Relaxed structures: Cd5Zn3S6Te2

In Cd5Zn3S6Te2, one Cd atom in 15 (site 5 of 5) was replaced by Sb or Hg. All runs used one cell of 48 atoms, in which the atoms and the lattice relaxed.

Cd5Zn3S6Te2 (R3m), relaxed in r2SCAN+D3(BJ)-ATM:
{"group": "R3m", "cell": {"a": 4.103, "c": 82.14}, "sites": [["Cd", "3a", 0, 0, 0.1256], ["Cd", "3a", 0, 0, 0.3674], ["Cd", "3a", 0, 0, 0.5097], ["Cd", "3a", 0, 0, 0.6233], ["Cd", "3a", 0, 0, 0.7421], ["S", "3a", 0, 0, 0.2231], ["S", "3a", 0, 0, 0.3367], ["S", "3a", 0, 0, 0.5925], ["S", "3a", 0, 0, 0.7117], ["S", "3a", 0, 0, 0.8538], ["S", "3a", 0, 0, 0.9674], ["Te", "3a", 0, 0, 0.0921], ["Te", "3a", 0, 0, 0.4757], ["Zn", "3a", 0, 0, 0.2514], ["Zn", "3a", 0, 0, 0.8821], ["Zn", "3a", 0, 0, 0.9955]]}

Cd5Zn3S6Te2 (started in R3m), relaxed in PBEsol0:
{"group": "Cm", "cell": {"a": 7.074, "b": 4.084, "c": 27.274, "beta": 94.96}, "sites": [["Cd", "2a", 0.1323, 0.5, 0.8967], ["Cd", "2a", 0.2578, 0, 0.7732], ["Cd", "2a", 0.3743, 0.5, 0.6231], ["Cd", "2a", 0.3765, 0, 0.1296], ["Cd", "2a", 0.4906, 0, 0.4717], ["S", "2a", 0.0326, 0, 0.0978], ["S", "2a", 0.1466, 0, 0.4397], ["S", "2a", 0.1631, 0.5, 0.9892], ["S", "2a", 0.2771, 0.5, 0.3312], ["S", "2a", 0.2882, 0, 0.8645], ["S", "2a", 0.4074, 0, 0.2221], ["Te", "2a", 0.0245, 0.5, 0.5738], ["Te", "2a", 0.408, 0.5, 0.724], ["Zn", "2a", 0.0043, 0, 0.0128], ["Zn", "2a", 0.1182, 0, 0.3546], ["Zn", "2a", 0.2486, 0.5, 0.2459]]}

Cd5Zn3S6Te2 (R3m), relaxed in HSE06:
{"group": "R3m", "cell": {"a": 4.141, "c": 82.488}, "sites": [["Cd", "3a", 0, 0, 0.2577], ["Cd", "3a", 0, 0, 0.3766], ["Cd", "3a", 0, 0, 0.4907], ["Cd", "3a", 0, 0, 0.6322], ["Cd", "3a", 0, 0, 0.8744], ["S", "3a", 0, 0, 0.0327], ["S", "3a", 0, 0, 0.1467], ["S", "3a", 0, 0, 0.2882], ["S", "3a", 0, 0, 0.4074], ["S", "3a", 0, 0, 0.663], ["S", "3a", 0, 0, 0.7772], ["Te", "3a", 0, 0, 0.5248], ["Te", "3a", 0, 0, 0.9081], ["Zn", "3a", 0, 0, 0.0044], ["Zn", "3a", 0, 0, 0.1184], ["Zn", "3a", 0, 0, 0.7488]]}

Sb substituting for Cd (site 5 of 5) in Cd5Zn3S6Te2 (R3m), 1 in 15, spin-polarized, relaxed in r2SCAN:
48
Lattice="-6.2064 -3.5816 0.01 -6.2064 3.5816 -0.01 0 2.4651 -27.5596" pbc="T T T"
Zn -6.206 5.979 -27.187
Zn -8.303 2.337 -27.123
Zn -4.11 2.337 -27.123
S -6.206 -1.168 -24.838
S -8.294 2.383 -24.806
S -4.119 2.383 -24.806
Cd -10.368 1.198 -23.947
Cd -6.206 1.21 -23.948
Cd -2.045 1.198 -23.947
S -10.349 1.209 -21.406
S -6.206 1.211 -21.407
S -2.064 1.209 -21.406
Zn -8.275 0.018 -20.76
Zn -4.138 0.018 -20.76
Zn -6.206 3.599 -20.762
S -8.275 0.025 -18.432
S -4.138 0.025 -18.432
S -6.206 3.606 -18.436
Zn -6.206 -1.167 -17.791
Zn -8.277 2.414 -17.802
Zn -4.136 2.414 -17.802
S -6.206 -1.159 -15.469
S -8.279 2.42 -15.481
S -4.134 2.42 -15.481
Cd -10.346 1.228 -14.596
Cd -6.206 1.234 -14.603
Cd -2.067 1.228 -14.596
Te -10.358 1.221 -11.79
Te -2.055 1.221 -11.79
Te -6.206 1.257 -11.798
Cd -8.268 0.043 -10.46
Cd -4.145 0.043 -10.46
Cd -6.206 3.628 -10.394
Te -8.212 -0.02 -7.686
Te -4.201 -0.02 -7.686
Te -6.206 3.638 -7.62
Cd -8.31 2.384 -6.398
Cd -4.102 2.384 -6.398
Cd -6.206 -1.173 -6.154
S -8.445 2.57 -3.881
S -3.968 2.57 -3.881
S -6.206 -1.004 -3.684
Cd -10.422 1.321 -2.822
Cd -1.991 1.321 -2.822
Sb -6.206 1.933 -2.626
S -10.318 1.108 -0.274
S -2.095 1.108 -0.274
S -6.206 1.042 -0.069

Sb substituting for Cd (site 5 of 5) in Cd5Zn3S6Te2 (R3m), 1 in 15, spin-polarized, relaxed in PBEsol (doubtful):
48
Lattice="-6.156 -3.5275 0.0016 -6.156 3.5275 -0.0016 0 2.3637 -27.3141" pbc="T T T"
Zn -6.156 -1.197 -26.913
Zn -8.237 2.278 -26.941
Zn -4.075 2.278 -26.941
S -6.156 -1.197 -24.604
S -8.206 2.322 -24.629
S -4.105 2.322 -24.629
Cd -10.258 1.155 -23.752
Cd -2.054 1.155 -23.752
Cd -6.156 1.164 -23.743
S -10.259 1.157 -21.23
S -6.156 1.161 -21.224
S -2.052 1.157 -21.23
Zn -8.208 -0.015 -20.599
Zn -4.104 -0.015 -20.599
Zn -6.156 3.515 -20.596
S -8.207 -0.006 -18.272
S -4.105 -0.006 -18.272
S -6.156 3.522 -18.268
Zn -6.156 -1.176 -17.653
Zn -8.211 2.349 -17.657
Zn -4.101 2.349 -17.657
S -6.156 -1.164 -15.326
S -8.217 2.353 -15.331
S -4.095 2.353 -15.331
Cd -10.267 1.184 -14.469
Cd -6.156 1.2 -14.481
Cd -2.045 1.184 -14.469
Te -10.333 1.166 -11.666
Te -1.979 1.166 -11.666
Te -6.156 1.314 -11.679
Cd -8.198 0.052 -10.405
Cd -4.114 0.052 -10.405
Cd -6.156 3.586 -10.098
Te -8.116 -0.06 -7.662
Te -4.196 -0.06 -7.662
Te -6.156 3.586 -7.365
Cd -8.31 2.292 -6.305
Cd -4.002 2.292 -6.305
Cd -6.156 -1.075 -5.981
S -8.542 2.338 -3.844
S -3.77 2.338 -3.844
S -6.156 -0.925 -3.534
Cd -10.481 1.052 -2.776
Cd -1.831 1.052 -2.776
Sb -6.156 1.86 -2.764
S -10.251 1.107 -0.258
S -2.061 1.107 -0.258
S -6.156 1.115 -0.198

Sb substituting for Cd (site 5 of 5) in Cd5Zn3S6Te2 (R3m), 1 in 15, spin-polarized, relaxed in r2SCAN+D3(BJ)-ATM:
48
Lattice="-6.1761 -3.5629 0.0112 -6.1761 3.5629 -0.0112 0 2.462 -27.4652" pbc="T T T"
Zn -6.176 5.95 -27.105
Zn -8.263 2.327 -27.032
Zn -4.089 2.327 -27.032
S -6.176 -1.154 -24.759
S -8.255 2.377 -24.721
S -4.097 2.377 -24.721
Cd -10.32 1.2 -23.863
Cd -6.176 1.211 -23.865
Cd -2.032 1.2 -23.863
S -10.299 1.213 -21.332
S -6.176 1.215 -21.333
S -2.053 1.213 -21.332
Zn -8.234 0.028 -20.692
Zn -4.118 0.028 -20.692
Zn -6.176 3.59 -20.694
S -8.235 0.036 -18.371
S -4.117 0.036 -18.371
S -6.176 3.598 -18.374
Zn -6.176 -1.149 -17.735
Zn -8.237 2.412 -17.747
Zn -4.115 2.412 -17.747
S -6.176 -1.14 -15.419
S -8.239 2.418 -15.432
S -4.113 2.418 -15.432
Cd -6.176 1.241 -14.551
Cd -10.296 1.234 -14.547
Cd -2.056 1.234 -14.547
Te -10.314 1.208 -11.755
Te -2.038 1.208 -11.755
Te -6.176 1.258 -11.76
Cd -8.229 0.041 -10.429
Cd -4.124 0.041 -10.429
Cd -6.176 3.609 -10.337
Te -8.169 -0.037 -7.669
Te -4.184 -0.037 -7.669
Te -6.176 3.613 -7.577
Cd -8.275 2.352 -6.375
Cd -4.077 2.352 -6.375
Cd -6.176 -1.166 -6.115
S -8.403 2.565 -3.871
S -3.949 2.565 -3.871
S -6.176 -0.963 -3.655
Cd -10.372 1.328 -2.808
Cd -1.981 1.328 -2.808
Sb -6.176 1.945 -2.607
S -10.265 1.096 -0.272
S -2.087 1.096 -0.272
S -6.176 1.024 -0.067

Sb substituting for Cd (site 5 of 5) in Cd5Zn3S6Te2 (R3m), 1 in 15, spin-polarized, relaxed in HSE06:
48
Lattice="-6.2283 -3.596 0.0084 -6.2283 3.596 -0.0084 0 2.4623 -27.6143" pbc="T T T"
Zn -8.334 2.346 -27.19
Zn -4.123 2.346 -27.19
Zn -6.228 6.004 -27.236
S -6.228 -1.182 -24.877
S -8.321 2.385 -24.858
S -4.135 2.385 -24.858
Cd -10.399 1.193 -24.003
Cd -6.228 1.206 -24.003
Cd -2.057 1.193 -24.003
S -10.385 1.202 -21.459
S -6.228 1.205 -21.46
S -2.072 1.202 -21.459
Zn -8.304 0.006 -20.799
Zn -4.153 0.006 -20.799
Zn -6.228 3.602 -20.8
S -8.304 0.012 -18.458
S -4.152 0.012 -18.458
S -6.228 3.607 -18.461
Zn -6.228 -1.185 -17.805
Zn -8.306 2.411 -17.814
Zn -4.151 2.411 -17.814
S -6.228 -1.178 -15.468
S -8.307 2.417 -15.478
S -4.149 2.417 -15.478
Cd -10.382 1.219 -14.604
Cd -6.228 1.223 -14.611
Cd -2.075 1.219 -14.604
Te -10.385 1.23 -11.792
Te -2.071 1.23 -11.792
Te -6.228 1.256 -11.801
Cd -8.295 0.042 -10.469
Cd -4.162 0.042 -10.469
Cd -6.228 3.645 -10.435
Te -8.24 0.003 -7.689
Te -4.217 0.003 -7.689
Te -6.228 3.667 -7.654
Cd -8.334 2.422 -6.426
Cd -4.122 2.422 -6.426
Cd -6.228 -1.175 -6.191
S -8.466 2.559 -3.897
S -3.99 2.559 -3.897
S -6.228 -1.065 -3.718
Cd -10.454 1.3 -2.856
Cd -2.003 1.3 -2.856
Sb -6.228 1.895 -2.669
S -10.36 1.122 -0.3
S -2.096 1.122 -0.3
S -6.228 1.073 -0.093

Hg substituting for Cd (site 5 of 5) in Cd5Zn3S6Te2 (R3m), 1 in 15, relaxed in r2SCAN:
48
Lattice="-6.1827 -3.5682 -0.0004 -6.1827 3.5682 0.0004 0 2.3758 -27.5218" pbc="T T T"
Zn -6.183 -1.181 -27.144
Zn -8.254 2.37 -27.143
Zn -4.112 2.37 -27.143
S -6.183 -1.19 -24.822
S -8.245 2.375 -24.821
S -4.12 2.375 -24.821
Cd -10.306 1.186 -23.939
Cd -6.183 1.188 -23.939
Cd -2.06 1.186 -23.939
S -10.305 1.187 -21.396
S -6.183 1.187 -21.396
S -2.061 1.187 -21.396
Zn -8.244 -0.003 -20.75
Zn -4.122 -0.003 -20.75
Zn -6.183 3.566 -20.749
S -8.244 -0.002 -18.417
S -4.122 -0.002 -18.417
S -6.183 3.566 -18.416
Zn -6.183 -1.192 -17.785
Zn -8.244 2.377 -17.785
Zn -4.122 2.377 -17.785
S -6.183 -1.192 -15.455
S -8.244 2.377 -15.455
S -4.121 2.377 -15.455
Cd -10.305 1.188 -14.575
Cd -6.183 1.188 -14.577
Cd -2.061 1.188 -14.575
Te -10.305 1.187 -11.757
Te -6.183 1.187 -11.759
Te -2.061 1.187 -11.757
Cd -8.243 -0.001 -10.377
Cd -4.123 -0.001 -10.377
Cd -6.183 3.566 -10.376
Te -8.244 -0.001 -7.61
Te -4.121 -0.001 -7.61
Te -6.183 3.568 -7.609
Cd -6.183 -1.187 -6.229
Cd -8.242 2.378 -6.229
Cd -4.123 2.378 -6.229
S -6.183 -1.204 -3.734
S -8.256 2.386 -3.733
S -4.109 2.386 -3.733
Cd -10.305 1.19 -2.817
Hg -6.183 1.19 -2.776
Cd -2.061 1.19 -2.817
S -10.305 1.19 -0.277
S -2.061 1.19 -0.277
S -6.183 1.189 -0.238

Hg substituting for Cd (site 5 of 5) in Cd5Zn3S6Te2 (R3m), 1 in 15, relaxed in PBEsol:
48
Lattice="-6.1241 -3.5361 0.0003 -6.1241 3.5361 -0.0003 0 2.3593 -27.3056" pbc="T T T"
Zn -6.124 -1.168 -26.938
Zn -8.174 2.353 -26.938
Zn -4.074 2.353 -26.938
S -6.124 -1.176 -24.626
S -8.167 2.358 -24.627
S -4.082 2.358 -24.627
Cd -10.208 1.18 -23.751
Cd -6.124 1.181 -23.751
Cd -2.041 1.18 -23.751
S -10.207 1.181 -21.23
S -6.124 1.182 -21.23
S -2.041 1.181 -21.23
Zn -8.165 0.003 -20.595
Zn -4.083 0.003 -20.595
Zn -6.124 3.539 -20.595
S -8.165 0.003 -18.27
S -4.083 0.003 -18.27
S -6.124 3.539 -18.27
Zn -6.124 -1.175 -17.648
Zn -8.166 2.361 -17.648
Zn -4.083 2.361 -17.648
S -6.124 -1.175 -15.326
S -8.166 2.361 -15.326
S -4.082 2.361 -15.326
Cd -10.207 1.182 -14.458
Cd -6.124 1.182 -14.459
Cd -2.041 1.182 -14.458
Te -10.207 1.18 -11.663
Te -6.124 1.18 -11.665
Te -2.041 1.18 -11.663
Cd -8.165 0.001 -10.289
Cd -4.083 0.001 -10.289
Cd -6.124 3.536 -10.289
Te -6.124 3.533 -7.55
Te -8.165 -0.002 -7.55
Te -4.083 -0.002 -7.55
Cd -6.124 -1.181 -6.173
Cd -8.166 2.355 -6.173
Cd -4.083 2.355 -6.173
S -6.124 -1.194 -3.703
S -8.177 2.362 -3.703
S -4.071 2.362 -3.703
Cd -10.207 1.177 -2.795
Hg -6.124 1.177 -2.759
Cd -2.041 1.177 -2.795
S -10.207 1.178 -0.279
S -2.041 1.178 -0.279
S -6.124 1.178 -0.242

Hg substituting for Cd (site 5 of 5) in Cd5Zn3S6Te2 (R3m), 1 in 15, relaxed in r2SCAN+D3(BJ)-ATM:
48
Lattice="-6.1524 -3.5515 0 -6.1524 3.5515 0 0 2.3673 -27.4279" pbc="T T T"
Zn -6.152 -1.173 -27.053
Zn -8.213 2.361 -27.052
Zn -4.092 2.361 -27.052
S -6.152 -1.182 -24.737
S -8.205 2.366 -24.737
S -4.1 2.366 -24.737
Cd -10.255 1.183 -23.854
Cd -6.152 1.185 -23.854
Cd -2.05 1.183 -23.854
S -10.254 1.184 -21.321
S -6.152 1.184 -21.321
S -2.05 1.184 -21.321
Zn -8.203 0 -20.682
Zn -4.102 0 -20.682
Zn -6.152 3.552 -20.681
S -8.203 0 -18.355
S -4.102 0 -18.355
S -6.152 3.552 -18.354
Zn -6.152 -1.184 -17.729
Zn -8.203 2.368 -17.729
Zn -4.101 2.368 -17.729
S -6.152 -1.184 -15.406
S -8.203 2.368 -15.406
S -4.101 2.368 -15.406
Cd -10.254 1.185 -14.525
Cd -6.152 1.185 -14.527
Cd -2.051 1.185 -14.525
Te -10.254 1.184 -11.722
Te -6.152 1.184 -11.724
Te -2.051 1.184 -11.722
Cd -8.202 0.001 -10.34
Cd -4.102 0.001 -10.34
Cd -6.152 3.551 -10.339
Te -8.204 -0.002 -7.586
Te -4.101 -0.002 -7.586
Te -6.152 3.551 -7.586
Cd -6.152 -1.183 -6.204
Cd -8.201 2.365 -6.204
Cd -4.103 2.365 -6.204
S -6.152 -1.199 -3.719
S -8.215 2.374 -3.719
S -4.089 2.374 -3.719
Cd -10.254 1.183 -2.804
Hg -6.152 1.183 -2.762
Cd -2.051 1.183 -2.804
S -10.254 1.183 -0.273
S -2.051 1.183 -0.273
S -6.152 1.183 -0.233

Hg substituting for Cd (site 5 of 5) in Cd5Zn3S6Te2 (R3m), 1 in 15, relaxed in PBEsol0:
48
Lattice="-6.1297 -3.5388 0 -6.1297 3.5388 0 0 2.3594 -27.1734" pbc="T T T"
Zn -6.13 -1.172 -26.823
Zn -8.18 2.355 -26.823
Zn -4.08 2.355 -26.823
S -6.13 -1.179 -24.512
S -8.174 2.359 -24.512
S -4.086 2.359 -24.512
Cd -10.217 1.18 -23.649
Cd -6.13 1.18 -23.649
Cd -2.043 1.18 -23.649
S -10.216 1.18 -21.137
S -6.13 1.181 -21.137
S -2.043 1.18 -21.137
Zn -8.173 0.001 -20.489
Zn -4.086 0.001 -20.489
Zn -6.13 3.54 -20.488
S -8.173 0.001 -18.173
S -4.086 0.001 -18.173
S -6.13 3.54 -18.173
Zn -6.13 -1.179 -17.536
Zn -8.173 2.36 -17.536
Zn -4.086 2.36 -17.536
S -6.13 -1.179 -15.225
S -8.173 2.36 -15.225
S -4.086 2.36 -15.225
Cd -10.216 1.181 -14.354
Cd -6.13 1.181 -14.355
Cd -2.043 1.181 -14.354
Te -10.216 1.18 -11.584
Te -6.13 1.18 -11.584
Te -2.043 1.18 -11.584
Cd -8.173 0 -10.246
Cd -4.087 0 -10.246
Cd -6.13 3.539 -10.246
Te -8.174 -0.002 -7.505
Te -4.085 -0.002 -7.505
Te -6.13 3.539 -7.505
Cd -6.13 -1.178 -6.17
Cd -8.171 2.357 -6.17
Cd -4.089 2.357 -6.17
S -6.13 -1.189 -3.689
S -8.18 2.363 -3.689
S -4.079 2.363 -3.689
Cd -10.216 1.179 -2.811
Hg -6.13 1.179 -2.785
Cd -2.043 1.179 -2.811
S -10.216 1.179 -0.295
S -6.13 1.179 -0.27
S -2.043 1.179 -0.295

Hg substituting for Cd (site 5 of 5) in Cd5Zn3S6Te2 (R3m), 1 in 15, relaxed in HSE06:
48
Lattice="-6.2143 -3.5883 0 -6.2143 3.5883 0 0 2.3918 -27.4929" pbc="T T T"
Zn -6.214 -1.187 -27.137
Zn -8.293 2.388 -27.137
Zn -4.135 2.388 -27.137
S -6.214 -1.196 -24.801
S -8.286 2.392 -24.801
S -4.142 2.392 -24.801
Cd -10.357 1.196 -23.932
Cd -6.214 1.196 -23.932
Cd -2.071 1.196 -23.932
S -10.357 1.195 -21.39
S -6.214 1.195 -21.39
S -2.071 1.195 -21.39
Zn -8.286 -0.001 -20.725
Zn -4.143 -0.001 -20.725
Zn -6.214 3.587 -20.724
S -8.286 -0.001 -18.385
S -4.143 -0.001 -18.385
S -6.214 3.587 -18.384
Zn -6.214 -1.198 -17.731
Zn -8.286 2.391 -17.731
Zn -4.143 2.391 -17.731
S -6.214 -1.198 -15.395
S -8.286 2.391 -15.395
S -4.143 2.391 -15.395
Cd -10.357 1.194 -14.518
Cd -6.214 1.194 -14.518
Cd -2.071 1.194 -14.518
Te -10.357 1.195 -11.71
Te -6.214 1.195 -11.711
Te -2.071 1.195 -11.71
Cd -8.285 -0.001 -10.369
Cd -4.143 -0.001 -10.369
Cd -6.214 3.587 -10.369
Te -8.287 0.001 -7.59
Te -4.142 0.001 -7.59
Te -6.214 3.591 -7.59
Cd -6.214 -1.192 -6.253
Cd -8.284 2.393 -6.253
Cd -4.145 2.393 -6.253
S -6.214 -1.204 -3.738
S -8.294 2.399 -3.738
S -4.135 2.399 -3.738
Cd -10.357 1.198 -2.853
Cd -2.071 1.198 -2.853
Hg -6.214 1.198 -2.828
S -10.357 1.197 -0.307
S -6.214 1.197 -0.282
S -2.071 1.197 -0.307
